Relaxed structures: PbF2

In PbF2, a fraction x of the Pb atoms was replaced by Sn. Every composition used one cell of 12 atoms with 4 of these sites, and the atoms and the lattice relaxed.

PbF2 (Fm-3m), relaxed in MS2 (VASP):
{"group": "Fm-3m", "cell": {"a": 5.847}, "sites": [["F", "8c", 0.25, 0.25, 0.25], ["Pb", "4a", 0, 0, 0]]}

SnPbF4 (P4/mmm), relaxed in PBEsol (VASP):
{"group": "P4/mmm", "cell": {"a": 4.133, "c": 5.843}, "sites": [["F", "4i", 0, 0.5, 0.2453], ["Pb", "1d", 0.5, 0.5, 0.5], ["Sn", "1a", 0, 0, 0]]}

SnPbF4 (P4/mmm), relaxed in MS2 (VASP):
{"group": "P4/mmm", "cell": {"a": 4.111, "c": 5.811}, "sites": [["F", "4i", 0, 0.5, 0.2466], ["Pb", "1d", 0.5, 0.5, 0.5], ["Sn", "1a", 0, 0, 0]]}

SnPbF4 (P4/mmm), relaxed in PBE (SIESTA):
{"group": "P4/mmm", "cell": {"a": 4.18, "c": 5.911}, "sites": [["F", "4i", 0, 0.5, 0.2452], ["Pb", "1d", 0.5, 0.5, 0.5], ["Sn", "1a", 0, 0, 0]]}

SnF2 (Fm-3m), relaxed in PBEsol (VASP):
{"group": "Fm-3m", "cell": {"a": 5.796}, "sites": [["F", "8c", 0.25, 0.25, 0.25], ["Sn", "4a", 0, 0, 0]]}

SnF2 (Fm-3m), relaxed in MS2 (VASP):
{"group": "Fm-3m", "cell": {"a": 5.78}, "sites": [["F", "8c", 0.25, 0.25, 0.25], ["Sn", "4a", 0, 0, 0]]}

SnF2 (Fm-3m), relaxed in PBE (SIESTA):
{"group": "Fm-3m", "cell": {"a": 5.862}, "sites": [["F", "8c", 0.25, 0.25, 0.25], ["Sn", "4a", 0, 0, 0]]}
